Crystal record: FeGa4 (Im-3m)

FeGa4 was derived from MnGa4 (Im-3m) by replacing Mn by Fe.

The geometry is from PBE (GPAW, 650 eV cutoff) under symmetry constraints. Single-point runs followed with r2SCAN (VASP). Values from the machine-learned potential MACE-MPA-0 follow a separate relaxation.

Computing times, on virtual CPUs of a shared server
Method | k-points | One run
PBE (GPAW) | 6×6×6 | 2.5 min on 2 CPUs
r2SCAN (VASP) | 6×6×6 | not given
MACE-MPA-0 | n/a | under 1 s on 1 CPU
One run is the wall time to compute the 10-atom cell from scratch, at fixed geometry with those k-points, plus any analysis of its bands, orbitals and charges, which differs between methods.

The properties listed below are for a state without spin. A further run found that under PBEsol, which tends to favour moments less than PBE does, a magnetic state lies lower, so the missing moment very likely comes from the set-up. The density of states is a broadened average over interpolated bands, and can be 20% or more from the value at the Fermi level itself.

The crystal is cubic (Im-3m). Its 10-atom cell in extended XYZ format, in Å:
10
Lattice="3.9401 0 3.9401 3.9401 0 -3.9401 0 5.5722 0" pbc="T T T"
Fe 0 0 0
Fe 3.94 2.786 0
Ga 1.97 4.179 0
Ga 3.94 1.393 -1.97
Ga 3.94 1.393 1.97
Ga 1.97 1.393 0
Ga 5.91 1.393 0
Ga 3.94 4.179 1.97
Ga 3.94 4.179 -1.97
Ga 5.91 4.179 0

At 0 K, PBE finds no imaginary vibration at the zone centre.

Formation energy (eV/atom): PBE gives −0.121, MACE-MPA-0 gives −0.222
Volume per atom (Å³): PBE gives 17.30, MACE-MPA-0 gives 16.70
Bulk modulus (GPa): MACE-MPA-0 gives 92
Density of states within 0.4 eV of E_F (states/eV per atom): PBE gives 0.78, r2SCAN gives 0.70

It has no band gap in PBE, and the states at the Fermi level are mainly Fe d and Ga p.